Relaxed structures: GaBi

In GaBi, a fraction x of the Bi atoms was replaced by Sb. Every composition used one cell of 8 atoms with 4 of these sites, and the atoms and the lattice relaxed.

GaBi (P4/nmm), relaxed in PBE (our DFT code):
{"group": "P4/nmm", "origin": 2, "cell": {"a": 4.688, "c": 5.012}, "sites": [["Bi", "2c", 0.25, 0.25, 0.634], ["Ga", "2a", 0.25, 0.75, 0]]}

GaBi (P4/nmm), relaxed in PBEsol (VASP):
{"group": "P4/nmm", "origin": 2, "cell": {"a": 4.642, "c": 4.778}, "sites": [["Bi", "2c", 0.25, 0.25, 0.6234], ["Ga", "2a", 0.25, 0.75, 0]]}

GaBi (P4/nmm), relaxed in LDA (CP2K):
{"group": "P4/nmm", "origin": 2, "cell": {"a": 4.564, "c": 4.948}, "sites": [["Bi", "2c", 0.25, 0.25, 0.6454], ["Ga", "2a", 0.25, 0.75, 0]]}

Ga4Bi3Sb (I4mm), relaxed in LDA (CP2K):
{"group": "I4mm", "cell": {"a": 6.397, "c": 9.94}, "sites": [["Bi", "2a", 0, 0, 0.4274], ["Bi", "4b", 0, 0.5, 0.0744], ["Ga", "8c", 0.2486, 0.2486, 0.7514], ["Sb", "2a", 0, 0, 0.9183]]}

Ga2BiSb (P4mm), relaxed in PBE (our DFT code) (doubtful):
{"group": "P4mm", "cell": {"a": 4.601, "c": 5.067}, "sites": [["Bi", "1a", 0, 0, 0.6464], ["Ga", "2c", 0, 0.5, 0.0059], ["Sb", "1b", 0.5, 0.5, 0.3419]]}

Ga2BiSb (P4mm), relaxed in PBEsol (VASP):
{"group": "P4mm", "cell": {"a": 4.589, "c": 4.703}, "sites": [["Bi", "1a", 0, 0, 0.6253], ["Ga", "2c", 0, 0.5, 0.0057], ["Sb", "1b", 0.5, 0.5, 0.3633]]}

Ga2BiSb (P4mm), relaxed in LDA (CP2K):
{"group": "P4mm", "cell": {"a": 4.488, "c": 4.965}, "sites": [["Bi", "1a", 0, 0, 0.6502], ["Ga", "2c", 0, 0.5, 0.0055], ["Sb", "1b", 0.5, 0.5, 0.3388]]}

Ga4BiSb3 (I4mm), relaxed in LDA (CP2K):
{"group": "I4mm", "cell": {"a": 6.299, "c": 9.931}, "sites": [["Bi", "2a", 0, 0, 0.5736], ["Ga", "8c", 0.2491, 0.2491, 0.2514], ["Sb", "2a", 0, 0, 0.0836], ["Sb", "4b", 0, 0.5, 0.4186]]}

GaSb (P4/nmm), relaxed in PBE (our DFT code) (doubtful):
{"group": "P4/nmm", "origin": 2, "cell": {"a": 4.519, "c": 5.098}, "sites": [["Ga", "2a", 0.25, 0.75, 0], ["Sb", "2c", 0.25, 0.25, 0.6648]]}

GaSb (P4/nmm), relaxed in PBEsol (VASP) (doubtful: it relaxed to a cell whose proportions differ from the given one's by over 8%):
{"group": "P4/nmm", "origin": 2, "cell": {"a": 4.533, "c": 4.636}, "sites": [["Ga", "2a", 0.25, 0.75, 0], ["Sb", "2c", 0.25, 0.25, 0.6386]]}

GaSb (P4/nmm), relaxed in r2SCAN+SOC (VASP) (doubtful: it relaxed to a cell whose proportions differ from the given one's by over 8%):
{"group": "P4/nmm", "origin": 2, "cell": {"a": 4.361, "c": 5.634}, "sites": [["Ga", "2a", 0.25, 0.75, 0], ["Sb", "2c", 0.25, 0.25, 0.6946]]}

GaSb (P4/nmm), relaxed in LDA (CP2K):
{"group": "P4/nmm", "origin": 2, "cell": {"a": 4.427, "c": 4.929}, "sites": [["Ga", "2a", 0.25, 0.75, 0], ["Sb", "2c", 0.25, 0.25, 0.6622]]}
